Relaxed structures: RbZnInBr6

In RbZnInBr6, every In atom was replaced by Al, Sc, Ga or Lu. Each began in the structure of RbZnInBr6, and the atoms and the lattice relaxed within its symmetry.

RbZnInBr6 (P312), relaxed in vdW-DF3-opt2 (Quantum ESPRESSO):
{"group": "P312", "cell": {"a": 6.877, "c": 7.428}, "sites": [["Br", "6l", 0.0083, 0.375, 0.7078], ["In", "1f", "2/3", "1/3", 0.5], ["Rb", "1a", 0, 0, 0], ["Zn", "1d", "1/3", "2/3", 0.5]]}

RbZnInBr6 (P312), relaxed in r2SCAN+D3(BJ)+SOC (our DFT code):
{"group": "P312", "cell": {"a": 6.828, "c": 7.59}, "sites": [["Br", "6l", 0.0076, 0.3709, 0.7011], ["In", "1f", "2/3", "1/3", 0.5], ["Rb", "1a", 0, 0, 0], ["Zn", "1d", "1/3", "2/3", 0.5]]}

RbZnAlBr6 (P312), relaxed in PBEsol (our DFT code):
{"group": "P312", "cell": {"a": 6.581, "c": 7.731}, "sites": [["Al", "1f", "2/3", "1/3", 0.5], ["Br", "6l", 0.3706, 0.0105, 0.6874], ["Rb", "1a", 0, 0, 0], ["Zn", "1d", "1/3", "2/3", 0.5]]}

RbZnAlBr6 (P312), relaxed in r2SCAN+D3(BJ)+SOC (our DFT code):
{"group": "P312", "cell": {"a": 6.604, "c": 7.636}, "sites": [["Al", "1f", "2/3", "1/3", 0.5], ["Br", "6l", 0.3713, 0.0113, 0.6904], ["Rb", "1a", 0, 0, 0], ["Zn", "1d", "1/3", "2/3", 0.5]]}

RbZnAlBr6 (P312), relaxed in HSE06 (our DFT code):
{"group": "P312", "cell": {"a": 6.673, "c": 7.815}, "sites": [["Al", "1f", "2/3", "1/3", 0.5], ["Br", "6l", 0.375, 0.0132, 0.6857], ["Rb", "1a", 0, 0, 0], ["Zn", "1d", "1/3", "2/3", 0.5]]}

RbZnScBr6 (P312), relaxed in r2SCAN+D3(BJ)+SOC (our DFT code):
{"group": "P312", "cell": {"a": 6.8, "c": 7.543}, "sites": [["Br", "6l", 0.0036, 0.3715, 0.7009], ["Rb", "1a", 0, 0, 0], ["Sc", "1f", "2/3", "1/3", 0.5], ["Zn", "1d", "1/3", "2/3", 0.5]]}

RbZnGaBr6 (P312), relaxed in PBEsol (our DFT code):
{"group": "P312", "cell": {"a": 6.615, "c": 7.741}, "sites": [["Br", "6l", 0.3687, 0.0062, 0.6892], ["Ga", "1f", "2/3", "1/3", 0.5], ["Rb", "1a", 0, 0, 0], ["Zn", "1d", "1/3", "2/3", 0.5]]}

RbZnGaBr6 (P312), relaxed in vdW-DF3-opt2 (Quantum ESPRESSO):
{"group": "P312", "cell": {"a": 6.677, "c": 7.539}, "sites": [["Br", "6l", 0.3706, 0.0061, 0.6972], ["Ga", "1f", "2/3", "1/3", 0.5], ["Rb", "1a", 0, 0, 0], ["Zn", "1d", "1/3", "2/3", 0.5]]}

RbZnGaBr6 (P312), relaxed in r2SCAN+D3(BJ)+SOC (our DFT code):
{"group": "P312", "cell": {"a": 6.64, "c": 7.644}, "sites": [["Br", "6l", 0.3694, 0.0071, 0.6924], ["Ga", "1f", "2/3", "1/3", 0.5], ["Rb", "1a", 0, 0, 0], ["Zn", "1d", "1/3", "2/3", 0.5]]}

RbZnGaBr6 (P312), relaxed in HSE06 (our DFT code):
{"group": "P312", "cell": {"a": 6.715, "c": 7.824}, "sites": [["Br", "6l", 0.3732, 0.0088, 0.6877], ["Ga", "1f", "2/3", "1/3", 0.5], ["Rb", "1a", 0, 0, 0], ["Zn", "1d", "1/3", "2/3", 0.5]]}

RbZnLuBr6 (P312), relaxed in PBEsol (our DFT code):
{"group": "P312", "cell": {"a": 6.884, "c": 7.642}, "sites": [["Br", "6l", 0.0126, 0.3752, 0.7008], ["Lu", "1f", "2/3", "1/3", 0.5], ["Rb", "1a", 0, 0, 0], ["Zn", "1d", "1/3", "2/3", 0.5]]}

RbZnLuBr6 (P312), relaxed in PBEsol+D3(BJ) (GPAW):
{"group": "P312", "cell": {"a": 6.876, "c": 7.105}, "sites": [["Br", "6l", 0.013, 0.3839, 0.7179], ["Lu", "1f", "2/3", "1/3", 0.5], ["Rb", "1a", 0, 0, 0], ["Zn", "1d", "1/3", "2/3", 0.5]]}

RbZnLuBr6 (P312), relaxed in r2SCAN+D3(BJ)+SOC (our DFT code):
{"group": "P312", "cell": {"a": 6.925, "c": 7.491}, "sites": [["Br", "6l", 0.0121, 0.3758, 0.7061], ["Lu", "1f", "2/3", "1/3", 0.5], ["Rb", "1a", 0, 0, 0], ["Zn", "1d", "1/3", "2/3", 0.5]]}

RbZnLuBr6 (P312), relaxed in HSE06 (our DFT code):
{"group": "P312", "cell": {"a": 7.005, "c": 7.749}, "sites": [["Br", "6l", 0.012, 0.3774, 0.6995], ["Lu", "1f", "2/3", "1/3", 0.5], ["Rb", "1a", 0, 0, 0], ["Zn", "1d", "1/3", "2/3", 0.5]]}

RbZnGaBr6 (P312), held on the lattice of RbZnInBr6, relaxed in r2SCAN (our DFT code):
{"group": "P312", "cell": {"a": 6.854, "c": 7.77}, "sites": [["Br", "6l", 0.3772, 0.0086, 0.6884], ["Ga", "1f", "2/3", "1/3", 0.5], ["Rb", "1a", 0, 0, 0], ["Zn", "1d", "1/3", "2/3", 0.5]]}

RbZnGaBr6 (P312), held on the lattice of RbZnInBr6, relaxed in PBEsol (our DFT code):
{"group": "P312", "cell": {"a": 6.801, "c": 7.711}, "sites": [["Br", "6l", 0.3772, 0.0072, 0.6892], ["Ga", "1f", "2/3", "1/3", 0.5], ["Rb", "1a", 0, 0, 0], ["Zn", "1d", "1/3", "2/3", 0.5]]}

RbZnGaBr6 (P312), held on the lattice of RbZnInBr6, relaxed in r2SCAN+D3(BJ)+SOC (our DFT code):
{"group": "P312", "cell": {"a": 6.828, "c": 7.588}, "sites": [["Br", "6l", 0.3774, 0.0083, 0.6931], ["Ga", "1f", "2/3", "1/3", 0.5], ["Rb", "1a", 0, 0, 0], ["Zn", "1d", "1/3", "2/3", 0.5]]}

RbZnGaBr6 (P312), held on the lattice of RbZnInBr6, relaxed in HSE06 (our DFT code):
{"group": "P312", "cell": {"a": 6.899, "c": 7.803}, "sites": [["Br", "6l", 0.381, 0.0101, 0.6875], ["Ga", "1f", "2/3", "1/3", 0.5], ["Rb", "1a", 0, 0, 0], ["Zn", "1d", "1/3", "2/3", 0.5]]}
